Relaxed structures: Ag2F

One point defect at a time was put into Ag2F: Ag vacancy; Ag interstitial. The perfect cell has 27 atoms. Its lattice was held, and the atoms relaxed.

A neutral Ag vacancy in Ag2F (P-3m1), 27-atom cell, relaxed in PBEsol (Quantum ESPRESSO):
{"group": "R3m", "cell": {"a": 8.834, "c": 17.235}, "sites": [["Ag", "3a", 0, 0, 0.2136], ["Ag", "3a", 0, 0, 0.5485], ["Ag", "9b", 0.1103, 0.5551, 0.0082], ["Ag", "9b", 0.1105, 0.2209, 0.0067], ["Ag", "9b", 0.1108, 0.2215, 0.6774], ["Ag", "18c", 0.0045, 0.3373, 0.5461], ["F", "9b", 0.2177, 0.4355, 0.4455], ["F", "9b", 0.2188, 0.1094, 0.1092], ["F", "9b", 0.2205, 0.1103, 0.4467]]}

A neutral Ag interstitial in Ag2F (P-3m1), 27-atom cell, relaxed in PBEsol (Quantum ESPRESSO):
28
Lattice="4.417 2.5502 -5.7449 4.417 -2.5502 5.7449 0 -5.1003 -5.7449" pbc="T T T"
Ag 4.423 -0.904 -8.504
Ag 3.022 -3.262 -7.598
Ag 5.824 -3.262 -7.598
Ag 4.423 -0.881 -5.997
F 1.5 -2.591 -5.76
F 7.345 -2.591 -5.76
F 4.423 2.472 -5.765
F 4.423 -3.092 -5.635
Ag 1.777 -4.477 -4.346
Ag 7.068 -4.477 -4.346
Ag 2.888 -1.782 -3.959
Ag 5.957 -1.782 -3.959
Ag 4.423 0.875 -3.95
Ag 4.423 -4.388 -3.827
Ag 2.753 -3.484 -1.866
Ag 6.092 -3.484 -1.866
Ag 1.352 -1.059 -1.856
Ag 7.493 -1.059 -1.856
Ag 4.423 -0.905 -1.926
Ag 4.423 -5.995 -1.654
F 4.423 -2.697 -0.463
F 2.883 -0.007 -0.454
F 5.962 -0.007 -0.454
F 1.927 -2.349 0.107
F 6.918 -2.349 0.107
Ag 4.423 -3.954 1.401
Ag 3.022 -1.71 1.933
Ag 5.823 -1.71 1.933
